Relaxed structures: Nb5W4

In Nb5W4, one Nb atom in 15 (8-fold site) was replaced by Zr or Hf. All runs used one cell of 27 atoms, in which the atoms and the lattice relaxed.

Nb5W4 (I4/mmm), relaxed in r2SCAN+SOC:
{"group": "I4/mmm", "cell": {"a": 9.732, "c": 3.219}, "sites": [["Nb", "2a", 0, 0, 0], ["Nb", "8i", 0, 0.3279, 0], ["W", "8h", 0.1687, 0.1687, 0.5]]}

Nb5W4 (I4/mmm), relaxed in HSE06:
{"group": "I4/mmm", "cell": {"a": 9.711, "c": 3.204}, "sites": [["Nb", "2a", 0, 0, 0], ["Nb", "8i", 0, 0.3273, 0], ["W", "8h", 0.1688, 0.1688, 0.5]]}

Zr substituting for Nb (8-fold site) in Nb5W4 (I4/mmm), 1 in 15, relaxed in r2SCAN:
{"group": "I4/mmm", "cell": {"a": 9.764, "c": 9.681}, "sites": [["Nb", "4e", 0, 0, 0.3343], ["Nb", "8i", 0, 0.3281, 0], ["Nb", "16n", 0, 0.3279, 0.3337], ["W", "8h", 0.1683, 0.1683, 0.5], ["W", "16m", 0.1714, 0.1714, 0.1688], ["Zr", "2a", 0, 0, 0]]}

Zr substituting for Nb (8-fold site) in Nb5W4 (I4/mmm), 1 in 15, relaxed in PBEsol:
{"group": "I4/mmm", "cell": {"a": 9.687, "c": 9.609}, "sites": [["Nb", "4e", 0, 0, 0.3341], ["Nb", "8i", 0, 0.3292, 0], ["Nb", "16n", 0, 0.3288, 0.3336], ["W", "8h", 0.1682, 0.1682, 0.5], ["W", "16m", 0.1707, 0.1707, 0.1685], ["Zr", "2a", 0, 0, 0]]}

Zr substituting for Nb (8-fold site) in Nb5W4 (I4/mmm), 1 in 15, relaxed in r2SCAN+SOC:
{"group": "I4/mmm", "cell": {"a": 9.764, "c": 9.683}, "sites": [["Nb", "4e", 0, 0, 0.3342], ["Nb", "8i", 0, 0.328, 0], ["Nb", "16n", 0, 0.328, 0.3337], ["W", "8h", 0.1683, 0.1683, 0.5], ["W", "16m", 0.1713, 0.1713, 0.1688], ["Zr", "2a", 0, 0, 0]]}

Zr substituting for Nb (8-fold site) in Nb5W4 (I4/mmm), 1 in 15, relaxed in HSE06:
{"group": "I4/mmm", "cell": {"a": 9.746, "c": 9.641}, "sites": [["Nb", "4e", 0, 0, 0.3344], ["Nb", "8i", 0, 0.327, 0], ["Nb", "16n", 0, 0.3272, 0.3339], ["W", "8h", 0.1683, 0.1683, 0.5], ["W", "16m", 0.1717, 0.1717, 0.169], ["Zr", "2a", 0, 0, 0]]}

Hf substituting for Nb (8-fold site) in Nb5W4 (I4/mmm), 1 in 15, relaxed in r2SCAN:
{"group": "I4/mmm", "cell": {"a": 9.758, "c": 9.678}, "sites": [["Hf", "2a", 0, 0, 0], ["Nb", "4e", 0, 0, 0.3335], ["Nb", "8i", 0, 0.3269, 0], ["Nb", "16n", 0, 0.328, 0.3339], ["W", "8h", 0.1684, 0.1684, 0.5], ["W", "16m", 0.1711, 0.1711, 0.1686]]}

Hf substituting for Nb (8-fold site) in Nb5W4 (I4/mmm), 1 in 15, relaxed in PBEsol:
{"group": "I4/mmm", "cell": {"a": 9.683, "c": 9.606}, "sites": [["Hf", "2a", 0, 0, 0], ["Nb", "4e", 0, 0, 0.3334], ["Nb", "8i", 0, 0.3283, 0], ["Nb", "16n", 0, 0.3289, 0.3337], ["W", "8h", 0.1682, 0.1682, 0.5], ["W", "16m", 0.1705, 0.1705, 0.1683]]}

Hf substituting for Nb (8-fold site) in Nb5W4 (I4/mmm), 1 in 15, relaxed in r2SCAN+SOC:
{"group": "I4/mmm", "cell": {"a": 9.758, "c": 9.681}, "sites": [["Hf", "2a", 0, 0, 0], ["Nb", "4e", 0, 0, "1/3"], ["Nb", "8i", 0, 0.3268, 0], ["Nb", "16n", 0, 0.3281, 0.3339], ["W", "8h", 0.1683, 0.1683, 0.5], ["W", "16m", 0.171, 0.171, 0.1686]]}

Hf substituting for Nb (8-fold site) in Nb5W4 (I4/mmm), 1 in 15, relaxed in HSE06:
{"group": "I4/mmm", "cell": {"a": 9.745, "c": 9.638}, "sites": [["Hf", "2a", 0, 0, 0], ["Nb", "4e", 0, 0, 0.3337], ["Nb", "8i", 0, 0.3259, 0], ["Nb", "16n", 0, 0.3274, 0.3341], ["W", "8h", 0.1683, 0.1683, 0.5], ["W", "16m", 0.1715, 0.1715, 0.169]]}
